Relaxed structures from a DFT study of interstitial C in SnO (P4/nmm)

They can include metastable forms and reference structures, such as a clean host or a free molecule. Learned potentials proposed many of the starting structures, and made any amorphous part.

A periodic cell (CO50Sn50, charge +2), relaxed in r2SCAN+rVV10:
101
Lattice="0 -11.3837 4.7668 -7.5891 3.7946 9.5336 -11.3837 3.7946 -4.7668" pbc="T T T"
Sn -12.332 -0.985 -1.18
Sn -8.562 -1.003 -1.164
Sn -12.328 2.752 -1.196
Sn -8.561 2.855 -1.18
O -2.906 -1.016 -0.154
O -10.481 -4.788 -0.081
O -12.36 -2.896 -0.069
O -4.859 0.927 -0.148
O -8.582 -2.913 0.001
O -4.791 -2.881 -0.015
O -10.449 -1.002 0.009
O -6.688 -1.012 0.003
O -12.324 0.92 -0.007
O -8.551 0.919 -0.044
O -14.223 2.836 -0.036
O -10.433 2.79 0.018
Sn -2.979 0.836 1.024
Sn -10.466 -6.631 1.12
Sn -10.48 -2.922 1.113
Sn -6.665 -2.884 1.14
Sn -2.873 -2.829 1.123
Sn -14.21 0.936 1.133
Sn -10.422 0.886 1.143
Sn -6.671 0.93 1.097
Sn -14.24 4.745 1.08
Sn -6.661 -6.612 1.16
Sn -12.739 -5.149 3.135
Sn -1.008 -8.601 3.566
Sn -4.786 -8.51 3.573
Sn -4.693 -4.765 3.602
Sn -8.407 -4.678 3.612
Sn -4.744 -0.952 3.567
Sn -8.492 -0.915 3.645
Sn -12.278 -0.821 3.615
Sn -16.088 2.855 3.623
Sn -12.359 2.898 3.608
Sn -8.549 2.862 3.601
O -12.308 -6.672 4.627
O -14.268 -4.712 4.613
C -11.599 -3.981 4.559
O -2.905 -8.596 4.733
O -6.708 -8.479 4.749
O -8.658 -6.535 4.75
O -6.603 -4.74 4.746
O -4.704 -2.857 4.748
O -14.136 -1.055 4.748
O -16.074 0.894 4.737
O -12.334 0.985 4.741
O -4.736 0.971 4.702
O -10.448 2.87 4.734
O -16.093 4.775 4.746
O -1.001 -10.499 4.751
O -4.739 -6.646 4.795
O -2.822 -4.767 4.77
O -6.601 -0.93 4.791
O -8.519 0.982 4.774
O -14.224 2.857 4.798
O -6.662 2.863 4.75
O -12.343 4.78 4.751
O -17.993 6.657 4.772
O -8.463 -2.797 4.87
O -10.394 -0.896 4.851
O -10.49 -4.418 5.04
O -12.064 -2.898 5.076
Sn -10.472 -6.777 5.924
Sn -2.836 -6.69 5.889
Sn -6.659 -6.629 5.919
Sn -14.374 -2.88 5.923
Sn -6.529 -2.821 5.945
Sn -14.227 0.927 5.921
Sn -10.413 1.049 5.937
Sn -6.61 0.973 5.923
Sn -14.226 4.778 5.925
Sn -17.963 4.777 5.952
Sn -10.065 -2.478 6.293
Sn -4.834 -8.524 8.322
Sn -4.734 -4.761 8.346
Sn -16.139 -0.976 8.348
Sn -12.422 2.774 8.296
Sn -16.118 -4.72 8.381
Sn -12.319 -4.682 8.408
Sn -8.555 -4.712 8.382
Sn -12.329 -0.964 8.393
Sn -8.514 2.825 8.356
Sn -8.448 -0.877 8.463
O -8.564 -6.627 9.509
O -4.796 -6.632 9.527
O -14.221 -4.687 9.541
O -6.654 -4.736 9.481
O -16.142 -2.827 9.535
O -8.508 -2.803 9.538
O -14.243 -0.969 9.499
O -10.4 -0.908 9.527
O -10.423 -4.71 9.572
O -12.317 -2.807 9.602
O -6.562 -0.946 9.581
O -8.488 0.98 9.595
Sn -10.448 -6.615 10.684
Sn -6.692 -6.619 10.674
Sn -6.612 -2.875 10.679
Sn -10.399 -2.803 10.712

A periodic cell (CO50Sn50), relaxed in r2SCAN+rVV10:
101
Lattice="0 -11.3837 4.7668 -7.5891 3.7946 9.5336 -11.3837 3.7946 -4.7668" pbc="T T T"
Sn -12.316 -0.946 -1.161
Sn -8.562 -0.939 -1.169
Sn -12.332 2.873 -1.133
Sn -8.657 3.014 -0.856
O -8.596 1.061 -0.064
O -12.279 -2.879 -0.042
O -8.562 -2.813 0.008
O -4.77 -2.797 0.016
O -10.426 -0.928 0.016
O -6.707 -0.896 0.013
O -2.863 -0.895 -0.032
O -12.322 0.967 -0.004
O -4.788 0.991 0.04
O -14.237 2.831 -0.035
O -10.357 -4.801 0.057
O -10.497 2.893 0.141
Sn -10.262 -6.754 0.849
Sn -2.865 -2.816 1.149
Sn -14.247 0.933 1.128
Sn -6.67 0.984 1.138
Sn -14.254 4.722 1.149
Sn -6.783 -6.698 1.203
Sn -10.406 -2.853 1.19
Sn -6.669 -2.854 1.185
Sn -10.484 0.927 1.192
Sn -2.853 0.948 1.171
C -8.863 -6.921 2.401
Sn -0.899 -8.565 3.624
Sn -4.737 -8.536 3.57
Sn -8.613 -4.878 3.575
Sn -12.325 -4.779 3.618
Sn -4.748 -4.774 3.574
Sn -4.764 -0.969 3.605
Sn -12.344 -0.94 3.609
Sn -16.133 2.807 3.604
Sn -8.552 2.835 3.627
Sn -12.346 2.857 3.638
Sn -8.546 -1.007 3.657
O -17.956 6.592 4.612
O -2.777 -8.609 4.737
O -6.693 -8.46 4.691
O -4.669 -6.687 4.737
O -14.229 -4.762 4.744
O -6.627 -4.82 4.742
O -12.347 -2.871 4.716
O -4.747 -2.875 4.738
O -6.637 2.823 4.744
O -16.122 4.702 4.709
O -0.825 -10.497 4.839
O -12.362 -6.641 4.807
O -10.45 -4.773 4.798
O -2.808 -4.762 4.761
O -6.621 -0.966 4.78
O -14.222 -0.938 4.777
O -10.484 -0.945 4.772
O -16.139 0.948 4.8
O -8.55 0.925 4.763
O -4.751 0.935 4.758
O -12.341 0.964 4.778
O -14.244 2.846 4.777
O -10.44 2.848 4.786
O -12.365 4.731 4.817
O -8.558 -2.772 4.918
O -8.554 -6.633 5.162
Sn -2.803 -6.667 5.885
Sn -14.219 -2.861 5.883
Sn -6.647 -2.885 5.923
Sn -10.451 -2.842 5.935
Sn -10.449 0.942 5.924
Sn -6.643 0.931 5.908
Sn -14.225 0.956 5.94
Sn -17.992 4.75 5.876
Sn -14.266 4.746 5.916
Sn -6.567 -6.602 5.994
Sn -10.521 -6.568 6.087
Sn -16.037 -4.827 8.211
Sn -16.066 -0.881 8.294
Sn -8.569 2.822 8.337
Sn -4.741 -8.56 8.358
Sn -8.543 -4.768 8.4
Sn -12.337 -4.746 8.373
Sn -4.74 -4.731 8.388
Sn -12.351 -0.939 8.386
Sn -8.556 -0.943 8.385
Sn -12.38 2.871 8.395
O -16.092 -2.858 9.158
O -12.231 -2.849 9.384
O -4.734 -6.652 9.498
O -14.268 -4.759 9.518
O -10.435 -4.8 9.536
O -6.643 -4.747 9.544
O -8.571 -2.856 9.515
O -14.274 -0.934 9.544
O -10.436 -0.889 9.543
O -6.665 -0.947 9.541
O -8.528 0.993 9.525
O -8.52 -6.658 9.563
Sn -10.485 -2.852 10.637
Sn -6.622 -6.666 10.676
Sn -10.446 -6.648 10.711
Sn -6.667 -2.85 10.692

A periodic cell (CO50Sn50, charge -2), relaxed in r2SCAN+rVV10:
101
Lattice="0 -11.3837 4.7668 -7.5891 3.7946 9.5336 -11.3837 3.7946 -4.7668" pbc="T T T"
Sn -12.282 -0.992 -1.156
Sn -8.533 -0.929 -1.2
Sn -12.345 2.828 -1.173
Sn -8.544 2.868 -1.123
O -10.479 -4.737 -0.087
O -4.686 -2.869 -0.068
O -12.391 -2.849 -0.054
O -8.543 -2.812 -0.086
O -10.405 -0.891 -0.062
O -6.668 -0.868 -0.092
O -2.851 -0.947 0.042
O -12.345 0.943 0.019
O -4.727 0.947 0.023
O -8.549 1.003 -0.029
O -14.246 2.838 0.009
O -10.456 2.851 0.009
Sn -2.903 -2.847 1.145
Sn -14.224 0.938 1.149
Sn -10.432 0.894 1.125
Sn -6.637 0.886 1.119
Sn -2.816 0.951 1.139
Sn -14.255 4.73 1.16
Sn -10.232 -6.419 1.309
Sn -6.873 -6.436 1.32
Sn -6.886 -3.084 1.329
Sn -10.252 -3.032 1.285
C -8.537 -4.756 1.992
Sn -4.745 -8.554 3.606
Sn -0.986 -8.537 3.591
Sn -12.321 -4.758 3.635
Sn -4.766 -4.747 3.64
Sn -12.339 -0.952 3.599
Sn -8.553 -0.985 3.624
Sn -4.756 -0.96 3.59
Sn -12.354 2.848 3.635
Sn -8.549 2.844 3.602
Sn -16.144 2.856 3.645
Sn -8.545 -4.757 4.04
O -1.032 -10.402 4.698
O -14.231 -4.754 4.742
O -2.879 -4.727 4.744
O -8.548 0.923 4.717
O -18.032 6.572 4.701
O -6.634 -8.538 4.786
O -2.883 -8.514 4.779
O -12.346 -6.643 4.781
O -4.758 -6.629 4.781
O -12.345 -2.853 4.783
O -4.767 -2.843 4.784
O -14.248 -0.954 4.771
O -10.444 -0.967 4.773
O -6.661 -0.962 4.773
O -12.339 0.944 4.781
O -4.765 0.943 4.777
O -16.14 0.955 4.779
O -14.238 2.844 4.782
O -10.431 2.83 4.756
O -6.661 2.833 4.766
O -16.154 4.706 4.788
O -12.327 4.719 4.784
O -8.539 -6.655 4.938
O -10.452 -4.759 4.916
O -6.648 -4.744 4.935
O -8.548 -2.85 4.916
Sn -2.803 -6.636 5.892
Sn -14.256 -2.854 5.916
Sn -14.238 0.955 5.936
Sn -10.438 0.955 5.926
Sn -6.666 0.95 5.923
Sn -18.061 4.795 5.912
Sn -14.244 4.793 5.914
Sn -10.527 -6.728 6.021
Sn -6.563 -6.722 6.02
Sn -10.517 -2.782 6.022
Sn -6.587 -2.778 6.018
Sn -16.137 -0.951 8.333
Sn -4.752 -8.562 8.37
Sn -16.155 -4.779 8.359
Sn -12.392 -4.708 8.402
Sn -8.569 -4.745 8.421
Sn -4.757 -4.735 8.393
Sn -12.328 -0.945 8.368
Sn -8.565 -0.939 8.412
Sn -12.362 2.8 8.401
Sn -8.529 2.893 8.405
O -14.264 -4.834 9.446
O -16.141 -2.896 9.45
O -4.757 -6.656 9.518
O -8.539 -6.648 9.541
O -6.649 -4.746 9.542
O -12.284 -2.84 9.46
O -14.204 -0.958 9.459
O -10.429 -0.962 9.545
O -6.673 -0.953 9.549
O -8.581 0.941 9.546
O -10.445 -4.771 9.557
O -8.561 -2.864 9.554
Sn -6.654 -6.651 10.69
Sn -10.458 -6.65 10.712
Sn -10.512 -2.85 10.68
Sn -6.671 -2.837 10.703

A periodic cell (CO24Sn24, charge -2), relaxed in r2SCAN+rVV10:
49
Lattice="7.5891 -3.7946 4.7668 3.7946 7.5891 -4.7668 -3.7946 7.5891 4.7668" pbc="T T T"
C 4.639 8.392 -2.011
Sn 6.309 6.952 -1.375
Sn 3.184 10.099 -1.37
Sn 2.987 6.791 -1.318
Sn 2.883 2.901 -1.195
O 0.901 2.784 -0.135
O 4.726 2.789 -0.008
O 2.837 4.613 0.083
O 4.722 6.549 0.073
O 8.671 6.612 0.141
O 2.797 8.499 0.094
O 6.682 8.515 0.113
O 4.776 10.425 0.098
O 6.647 4.584 0.16
O 0.866 6.63 0.157
O 0.861 10.421 0.156
Sn 0.922 0.894 0.727
Sn 0.987 4.729 1.146
Sn 8.518 4.734 1.145
Sn 1.01 12.299 1.125
Sn 4.747 0.94 1.155
Sn 4.744 4.696 1.196
Sn 0.95 8.531 1.228
Sn 4.739 8.493 1.212
Sn 6.57 10.328 3.517
Sn 6.515 -0.926 3.558
Sn 2.817 2.762 3.603
Sn -0.846 6.515 3.574
Sn 6.682 2.822 3.681
Sn 2.881 6.618 3.656
Sn 6.71 6.613 3.678
Sn 2.853 10.456 3.675
O 6.624 -2.928 4.588
O -2.853 6.598 4.574
O -0.95 8.493 4.684
O 6.679 0.91 4.76
O 4.797 2.806 4.827
O 2.869 4.74 4.791
O 6.628 4.733 4.793
O 4.766 6.638 4.788
O 1.009 6.652 4.804
O 2.863 8.545 4.809
O 6.648 8.539 4.769
O 4.776 10.385 4.763
O -0.896 4.837 4.885
Sn 4.743 4.704 5.921
Sn 4.794 0.88 5.982
Sn 0.95 4.728 5.975
Sn 4.779 8.537 5.968

A periodic cell (CO50Sn50, charge -2), relaxed in r2SCAN+rVV10:
101
Lattice="0 -11.3837 4.7668 -7.5891 3.7946 9.5336 -11.3837 3.7946 -4.7668" pbc="T T T"
C -6.745 0.841 -2.032
Sn -8.188 2.518 -1.396
Sn -8.397 -0.823 -1.282
Sn -12.285 -0.97 -1.125
Sn -12.257 2.848 -1.126
O -10.433 -4.725 -0.003
O -12.334 -2.867 0.021
O -12.354 0.931 -0.01
O -14.204 2.869 0.001
O -4.753 -2.974 0.129
O -8.508 -2.894 0.093
O -6.638 -0.989 0.073
O -2.712 -0.955 0.146
O -10.496 -0.943 0.085
O -8.576 0.932 0.073
O -4.703 0.968 0.08
O -10.542 2.842 0.128
Sn -6.645 -6.654 1.131
Sn -14.205 0.945 1.135
Sn -14.198 4.753 1.123
Sn -10.437 -6.62 1.183
Sn -6.615 -2.852 1.205
Sn -10.393 -2.81 1.171
Sn -2.886 -2.825 1.168
Sn -6.637 0.941 1.196
Sn -2.824 0.914 1.198
Sn -10.438 0.956 1.174
Sn -16.199 2.766 3.509
Sn -12.249 2.779 3.513
Sn -4.745 -8.549 3.618
Sn -0.959 -8.529 3.638
Sn -8.527 -4.796 3.643
Sn -4.707 -4.782 3.629
Sn -12.324 -4.723 3.6
Sn -12.331 -0.956 3.63
Sn -8.527 -0.961 3.611
Sn -4.71 -0.949 3.608
Sn -8.521 2.856 3.626
O -14.233 2.839 4.587
O -16.151 4.745 4.585
O -12.327 4.751 4.624
O -12.338 -6.592 4.743
O -10.46 -4.706 4.743
O -0.925 -10.403 4.774
O -6.616 -8.502 4.847
O -2.823 -8.548 4.815
O -4.731 -6.635 4.82
O -2.825 -4.761 4.792
O -14.24 -4.73 4.771
O -6.581 -4.725 4.766
O -8.518 -2.855 4.774
O -12.351 -2.826 4.797
O -4.701 -2.837 4.751
O -10.428 -0.952 4.766
O -6.622 -0.955 4.764
O -14.226 -0.922 4.829
O -16.115 0.952 4.76
O -12.325 0.964 4.771
O -8.522 0.955 4.768
O -4.738 0.954 4.772
O -10.424 2.856 4.766
O -6.636 2.866 4.787
O -18.039 6.64 4.78
O -8.521 -6.502 4.909
Sn -14.244 4.744 5.462
Sn -10.395 -6.671 5.91
Sn -2.835 -6.666 5.945
Sn -10.421 -2.855 5.907
Sn -6.615 -2.86 5.897
Sn -14.23 -2.843 5.946
Sn -6.634 0.944 5.917
Sn -14.226 0.987 5.909
Sn -10.432 0.956 5.946
Sn -18.014 4.73 5.898
Sn -6.659 -6.623 5.959
Sn -12.655 3.197 8.133
Sn -16.231 -4.656 8.295
Sn -12.256 -4.653 8.279
Sn -4.734 -8.528 8.384
Sn -4.723 -4.75 8.385
Sn -8.515 -4.732 8.372
Sn -8.536 -0.957 8.373
Sn -16.13 -0.884 8.424
Sn -12.341 -0.885 8.418
Sn -8.592 2.847 8.436
O -14.243 -4.736 9.373
O -4.729 -6.629 9.543
O -10.437 -4.734 9.506
O -6.618 -4.744 9.519
O -16.149 -2.851 9.529
O -8.518 -2.857 9.526
O -12.327 -2.841 9.526
O -10.402 -0.972 9.493
O -6.617 -0.976 9.524
O -8.492 0.899 9.537
O -8.543 -6.622 9.559
O -14.249 -0.995 9.566
Sn -10.452 -6.616 10.669
Sn -6.638 -6.615 10.697
Sn -10.422 -2.826 10.692
Sn -6.632 -2.844 10.722

A periodic cell (CO24Sn24, charge +2), relaxed in HSE06:
49
Lattice="7.5891 -3.7946 4.7668 3.7946 7.5891 -4.7668 -3.7946 7.5891 4.7668" pbc="T T T"
Sn 2.427 10.045 -1.621
Sn 2.822 6.543 -1.172
Sn 6.622 6.662 -1.188
Sn 2.806 2.858 -1.142
O 6.584 4.721 -0.16
O 2.831 8.508 -0.166
O 0.883 10.458 -0.185
C 3.567 11.205 -0.193
O 4.73 2.829 -0.069
O 2.844 0.966 -0.01
O 2.834 4.72 0.03
O 10.437 4.701 0
O 0.954 6.614 -0.009
O 4.73 6.596 -0.01
O 8.485 6.652 -0.025
O 6.538 8.623 -0.007
O 1.025 14.142 -0.009
O 0.954 2.831 0.062
O 3.1 12.272 0.33
Sn 8.422 4.645 1.012
Sn 0.944 8.542 1.042
Sn 4.77 1.03 1.143
Sn 4.771 4.691 1.087
Sn 4.707 8.387 1.127
Sn 0.77 12.295 1.125
Sn 0.925 0.915 1.152
Sn 0.955 4.747 1.189
Sn 2.802 10.389 3.504
Sn 6.675 2.796 3.578
Sn 2.998 2.887 3.635
Sn 6.539 6.651 3.559
Sn -0.914 6.766 3.643
Sn 6.646 10.44 3.579
Sn 6.69 -0.915 3.712
Sn 2.862 6.636 3.666
O 4.709 10.409 4.62
O 6.65 4.741 4.659
O 2.834 8.541 4.742
O 6.584 8.563 4.721
O 6.655 0.927 4.815
O 4.793 2.814 4.75
O 4.76 6.644 4.804
O 2.94 4.766 4.886
O 1.001 6.668 4.873
O 0.887 3.193 5.025
Sn 4.737 0.923 5.902
Sn 4.871 4.744 5.915
Sn 4.705 8.578 5.882
Sn 1.334 5.084 6.282

A periodic cell (CO24Sn24, charge +1, net moment 1 μB), relaxed in HSE06:
49
Lattice="7.5891 -3.7946 4.7668 3.7946 7.5891 -4.7668 -3.7946 7.5891 4.7668" pbc="T T T"
Sn 2.447 10.042 -1.638
Sn 2.827 6.538 -1.186
Sn 6.624 6.645 -1.2
Sn 2.805 2.854 -1.149
O 6.582 4.711 -0.158
O 0.875 10.45 -0.166
C 3.559 11.175 -0.193
O 4.73 2.827 -0.069
O 2.84 8.485 -0.15
O 2.845 4.722 0.026
O 10.447 4.703 0.017
O 0.952 6.614 -0.036
O 4.743 6.599 -0.016
O 8.48 6.648 -0.015
O 1.02 14.143 0.003
O 0.959 2.85 0.075
O 3.109 12.273 0.313
Sn 8.422 4.651 1.033
Sn 0.955 8.549 1.048
Sn 4.766 1.029 1.136
Sn 4.772 4.703 1.096
Sn 4.706 8.404 1.129
Sn 0.779 12.285 1.134
Sn 0.933 0.933 1.17
Sn 0.957 4.772 1.2
Sn 6.552 6.628 3.542
Sn 2.804 10.386 3.498
Sn 6.663 2.793 3.579
Sn 2.981 2.898 3.645
Sn 2.861 6.629 3.649
Sn -0.926 6.741 3.636
Sn 6.657 10.439 3.574
Sn 6.687 -0.918 3.721
O 4.715 10.414 4.618
O 2.751 1.031 4.743
O 6.652 4.729 4.666
O 2.839 8.539 4.734
O -0.961 8.551 4.746
O 6.59 8.562 4.704
O 6.637 0.934 4.827
O 4.779 2.833 4.764
O 4.768 6.645 4.787
O 0.992 6.681 4.848
O 2.927 4.779 4.896
O 0.892 3.168 5.034
Sn 4.721 0.934 5.921
Sn 4.867 4.763 5.925
Sn 4.718 8.582 5.872
Sn 1.303 5.098 6.283

A periodic cell (CO24Sn24), relaxed in HSE06:
49
Lattice="7.5891 -3.7946 4.7668 3.7946 7.5891 -4.7668 -3.7946 7.5891 4.7668" pbc="T T T"
Sn 2.956 2.907 -1.221
Sn 2.818 6.712 -1.088
Sn 2.833 10.397 -1.143
Sn 6.494 6.808 -0.849
O 1.106 2.772 0.025
O 8.455 3.02 -0.024
O 2.879 4.804 0.003
O 6.521 4.911 -0.039
O 0.949 6.639 0.027
O 4.758 10.387 -0.007
O 0.891 10.501 -0.006
O 4.711 2.84 0.077
O 4.652 6.768 0.144
O 2.759 8.598 0.074
O 6.664 8.525 0.38
Sn 1.153 0.839 0.803
Sn 1.011 4.72 1.147
Sn 8.487 4.81 1.129
Sn 0.877 8.558 1.135
Sn 0.99 12.375 1.077
Sn 4.574 0.833 1.246
Sn 4.682 4.719 1.224
Sn 4.661 8.631 1.295
C 2.502 0.638 2.392
Sn -0.813 6.553 3.438
Sn 2.781 2.666 3.549
Sn 6.691 -0.946 3.588
Sn 6.66 2.811 3.586
Sn 6.609 6.665 3.633
Sn 2.773 10.416 3.617
Sn 6.571 10.462 3.624
Sn 2.891 6.593 3.676
O -0.873 8.514 4.392
O 4.719 -0.94 4.634
O -2.773 6.612 4.571
O 3.014 8.528 4.587
O 6.752 0.855 4.716
O -0.918 4.683 4.676
O 6.658 4.734 4.677
O 0.92 6.621 4.743
O 4.819 2.746 4.756
O 4.814 6.618 4.832
O 6.588 8.654 4.774
O 6.77 -2.863 4.887
O 2.868 4.846 4.952
Sn 0.956 4.742 5.892
Sn 4.772 4.698 5.901
Sn 4.696 8.567 5.881
Sn 4.857 0.97 5.957

A periodic cell (CO24Sn24, charge -2), relaxed in HSE06:
49
Lattice="7.5891 -3.7946 4.7668 3.7946 7.5891 -4.7668 -3.7946 7.5891 4.7668" pbc="T T T"
Sn 2.866 2.854 -1.208
Sn 2.87 6.674 -1.226
Sn 2.84 10.425 -1.163
Sn 6.608 6.617 -1.134
O 6.767 4.736 -0.186
O 4.819 2.844 -0.1
O 0.921 2.854 -0.117
O 2.873 4.796 -0.097
O 10.296 4.772 -0.117
O 0.967 6.74 -0.139
O 4.748 6.76 -0.112
O 0.937 10.412 -0.077
O 0.937 14.127 -0.082
O 2.848 8.575 -0.032
O 2.812 12.273 -0.034
O 6.666 8.591 0.128
O 4.74 10.44 0.051
Sn 8.517 4.743 1.05
Sn 0.952 8.505 1.066
Sn 0.908 12.343 1.071
Sn 4.701 8.46 1.157
Sn 1.203 1.227 1.317
Sn 4.482 1.225 1.327
Sn 1.208 4.518 1.277
Sn 4.515 4.483 1.316
C 2.875 2.861 1.982
Sn 6.592 -0.947 3.568
Sn 6.696 2.803 3.612
Sn -0.973 6.613 3.58
Sn 2.788 6.643 3.63
Sn 6.616 6.614 3.558
Sn 2.895 10.419 3.55
Sn 6.666 10.483 3.631
Sn 2.86 2.862 4.022
O 0.913 6.503 4.639
O 2.961 8.5 4.596
O 6.557 0.943 4.652
O 6.637 4.745 4.741
O 4.74 6.574 4.734
O -0.948 8.504 4.68
O 6.602 8.486 4.727
O 4.691 -0.893 4.761
O 4.759 10.391 4.766
O 4.766 2.886 4.869
O 2.859 4.726 4.915
Sn 4.699 8.513 5.83
Sn 4.854 0.907 5.933
Sn 0.866 4.823 5.928
Sn 4.82 4.796 5.958

A periodic cell (CO24Sn24, charge +4), relaxed in HSE06:
49
Lattice="7.5891 -3.7946 4.7668 3.7946 7.5891 -4.7668 -3.7946 7.5891 4.7668" pbc="T T T"
Sn 2.919 3.045 -1.334
Sn 2.756 6.77 -1.162
Sn 2.76 10.331 -1.14
Sn 6.608 6.846 -0.892
O 1.152 2.824 -0.06
O 2.883 4.895 -0.104
O 6.535 4.914 -0.083
O 2.919 12.183 -0.063
O 8.452 2.933 0.022
O 0.874 6.642 -0.009
O 4.715 6.816 -0.04
O 4.777 10.258 -0.024
O 0.87 10.478 0.02
O 4.638 2.909 0.06
O 2.719 8.55 0.112
O 6.669 8.48 0.448
Sn 1.267 0.938 0.767
Sn 4.531 0.966 0.828
Sn 1.037 4.76 1.119
Sn 4.68 4.858 1.111
Sn 1.023 12.338 1.144
Sn 8.499 4.778 1.168
Sn 0.82 8.549 1.152
Sn 4.589 8.531 1.304
C 2.869 0.941 2.353
Sn -0.856 6.445 3.452
Sn 6.725 -0.976 3.64
Sn 6.645 2.781 3.605
Sn 2.809 10.482 3.646
Sn 2.836 6.648 3.65
Sn 6.588 6.715 3.665
Sn 6.628 10.431 3.704
Sn 2.863 2.565 3.916
O -0.854 8.53 4.242
O 2.855 4.545 4.636
O 4.735 -0.955 4.678
O 6.545 4.731 4.656
O -2.648 6.632 4.723
O 6.754 0.835 4.798
O 4.755 2.669 4.754
O 4.651 6.704 4.824
O 6.854 -2.842 4.932
O 0.914 6.6 4.852
O 2.66 8.589 4.871
O 6.651 8.641 4.894
Sn 0.944 4.631 5.873
Sn 4.747 4.718 5.851
Sn 4.912 0.861 6.036
Sn 4.703 8.586 5.982

A periodic cell (CO24Sn24, charge -4), relaxed in HSE06:
49
Lattice="7.5891 -3.7946 4.7668 3.7946 7.5891 -4.7668 -3.7946 7.5891 4.7668" pbc="T T T"
Sn 2.767 10.38 -1.374
Sn 2.868 2.851 -1.231
Sn 2.893 6.646 -1.244
Sn 6.634 6.58 -1.138
O 0.997 6.728 -0.165
O 4.825 2.82 -0.097
O 0.895 2.887 -0.128
O 2.902 4.745 -0.117
O 6.797 4.723 -0.137
O 10.265 4.747 -0.092
O 4.749 6.796 -0.146
O 2.856 8.601 -0.082
O 2.805 12.217 -0.142
O 0.936 14.074 -0.136
O 8.515 6.684 0.039
O 0.886 10.4 -0.016
O 6.697 8.574 0.149
O 4.781 10.433 0.136
Sn 0.954 12.32 1.042
Sn 0.981 8.481 1.051
Sn 4.677 8.466 1.15
Sn 8.532 4.738 1.158
Sn 4.473 1.24 1.391
Sn 1.22 1.355 1.419
Sn 4.504 4.419 1.367
Sn 1.196 4.51 1.357
C 2.879 2.883 2.045
Sn 6.767 2.833 3.483
Sn -1.009 6.65 3.537
Sn 6.578 -0.961 3.58
Sn 6.638 6.599 3.569
Sn 2.775 6.666 3.599
Sn 2.904 10.409 3.583
Sn 6.651 10.481 3.638
Sn 2.857 2.884 4.1
O 6.508 0.995 4.566
O 0.867 6.493 4.567
O 2.964 8.479 4.646
O 6.649 4.704 4.726
O 4.784 6.567 4.72
O 6.599 8.497 4.737
O -0.986 8.562 4.662
O 4.752 10.365 4.787
O 4.725 2.94 4.919
O 2.831 4.795 4.923
Sn 4.89 0.927 5.934
Sn 0.801 4.837 5.887
Sn 4.717 8.499 5.852
Sn 4.838 4.816 5.96

A periodic cell (CO24Sn24, charge -3, net moment 1 μB), relaxed in HSE06:
49
Lattice="7.5891 -3.7946 4.7668 3.7946 7.5891 -4.7668 -3.7946 7.5891 4.7668" pbc="T T T"
Sn 2.866 2.855 -1.221
Sn 2.871 6.666 -1.224
Sn 2.821 10.409 -1.233
Sn 6.618 6.602 -1.135
O 6.775 4.732 -0.168
O 4.824 2.835 -0.103
O 0.904 2.866 -0.126
O 2.881 4.773 -0.101
O 10.284 4.763 -0.109
O 0.975 6.738 -0.14
O 4.746 6.769 -0.121
O 0.926 10.409 -0.055
O 2.811 12.256 -0.072
O 0.938 14.111 -0.096
O 2.85 8.584 -0.044
O 6.673 8.584 0.135
O 4.746 10.435 0.069
Sn 8.52 4.74 1.089
Sn 0.965 8.497 1.069
Sn 0.927 12.335 1.061
Sn 4.691 8.462 1.156
Sn 4.516 4.449 1.34
Sn 1.206 4.505 1.314
Sn 4.481 1.238 1.357
Sn 1.207 1.28 1.352
C 2.875 2.868 2.002
Sn 6.579 -0.95 3.569
Sn 6.72 2.817 3.562
Sn -0.984 6.626 3.568
Sn 6.63 6.606 3.566
Sn 2.786 6.653 3.614
Sn 2.903 10.416 3.56
Sn 6.663 10.482 3.637
Sn 2.854 2.865 4.043
O 6.534 0.963 4.616
O 0.898 6.501 4.61
O 2.966 8.492 4.613
O 6.645 4.735 4.743
O 4.757 6.57 4.726
O -0.962 8.53 4.674
O 6.605 8.49 4.731
O 4.702 -0.898 4.78
O 4.754 10.382 4.777
O 4.75 2.908 4.87
O 2.846 4.747 4.911
Sn 4.708 8.509 5.838
Sn 4.867 0.915 5.932
Sn 0.848 4.832 5.913
Sn 4.824 4.799 5.953

A periodic cell (CO24Sn24, charge -1, net moment 1 μB), relaxed in HSE06:
49
Lattice="7.5891 -3.7946 4.7668 3.7946 7.5891 -4.7668 -3.7946 7.5891 4.7668" pbc="T T T"
Sn 2.953 2.933 -1.276
Sn 2.875 6.698 -1.124
Sn 6.51 6.731 -1.14
Sn 2.881 10.377 -1.131
O 1.05 2.865 -0.117
O 8.585 2.945 -0.012
O 2.885 4.814 -0.04
O 0.962 6.642 -0.007
O 8.572 6.6 0.008
O 0.944 10.441 -0.008
O 4.775 10.395 0.038
O 4.621 2.81 0.096
O 4.74 6.689 0.074
O 2.833 8.549 0.069
O 6.564 4.633 0.209
O 6.712 8.517 0.238
Sn 1.111 0.942 0.702
Sn 1.011 4.737 1.095
Sn 0.934 8.535 1.143
Sn 1.009 12.342 1.1
Sn 4.692 4.718 1.242
Sn 8.491 4.763 1.183
Sn 4.768 8.542 1.234
Sn 4.469 0.939 1.292
C 2.276 0.911 2.383
Sn -0.821 6.548 3.477
Sn 6.592 -0.913 3.58
Sn 2.753 2.695 3.597
Sn 6.624 2.835 3.612
Sn 6.642 6.627 3.631
Sn 6.617 10.424 3.596
Sn 2.836 6.659 3.716
Sn 2.796 10.451 3.719
O -0.944 8.532 4.303
O -2.753 6.609 4.627
O 6.694 0.914 4.721
O -0.905 4.668 4.725
O 6.659 4.735 4.74
O 2.999 8.565 4.69
O 6.651 8.579 4.737
O 6.785 -2.858 4.788
O 4.791 2.809 4.802
O 4.806 6.631 4.788
O 0.857 6.67 4.837
O 2.83 4.881 4.94
Sn 4.743 4.722 5.903
Sn 4.75 8.563 5.879
Sn 4.805 0.931 5.954
Sn 0.944 4.757 5.961
